SrCu3InSe4 (Ama2)

SrCu3InSe4 was built from BaCu3InS4 (Ama2) by replacing Ba by Sr, then replacing S by Se.

The geometry is from r2SCAN (VASP, 520 eV cutoff) under symmetry constraints. Single-point runs followed with the hybrid HSE06 (VASP). Values from PBEsol (VASP) follow a separate relaxation.

Computing times, on virtual CPUs of a shared Intel Xeon server
Method | k-points | One run
r2SCAN (VASP) | 2×4×4 | not given
r2SCAN (GPAW) | 2×4×4 | 18 min on 8 CPUs
PBEsol (VASP) | 2×4×4 | not given
PBE0 (VASP) | 1×2×2 | not given
HSE06 (VASP) | 1×2×2 | not given
One run is the wall time to compute the 18-atom cell from scratch, at fixed geometry with those k-points, plus any analysis of its bands, orbitals and charges, which differs between methods.

The crystal is orthorhombic (Ama2). Its primitive cell in POSCAR format:
SrCu3InSe4
1.0
10.9706 0 0
0 5.4828 3.4528
0 -5.4828 3.4528
Se Cu In Sr
8 6 2 2
Direct
0.25 0.8505 0.7028
0.75 0.7028 0.8505
0.25 0.1367 0.3151
0.75 0.3151 0.1367
0.0671 0.5073 0.0053
0.9329 0.0053 0.5073
0.4329 0.5073 0.0053
0.5671 0.0053 0.5073
0.25 0.4262 0.1808
0.75 0.1808 0.4262
0.1331 0.8052 0.3689
0.8669 0.3689 0.8052
0.3669 0.8052 0.3689
0.6331 0.3689 0.8052
0.25 0.4576 0.7249
0.75 0.7249 0.4576
0 0.0117 0.0117
0.5 0.0117 0.0117

At 0 K, the machine-learned potential SevenNet-l3i5 finds no imaginary vibration in a supercell of 72 atoms.

Property | r2SCAN | HSE06 | PBEsol
Band gap (eV) | 0.73 | 1.53 | 0.38
Formation energy (eV/atom) | −0.788 | n/a | −0.639
Volume per atom (Å³) | 23.08 | n/a | 22.35
Harmonic-mean electron mass (m_e) | 0.166 | n/a | 0.117
Harmonic-mean hole mass (m_e) | 0.57 | n/a | 0.49

In r2SCAN the gap is indirect; the valence edge is mainly Cu d and Se p. PBE0 typically makes a semiconductor's gap 0.5 eV too wide. The hybrid PBE0 in the program VASP disagrees on the band gap, giving 2.20 eV.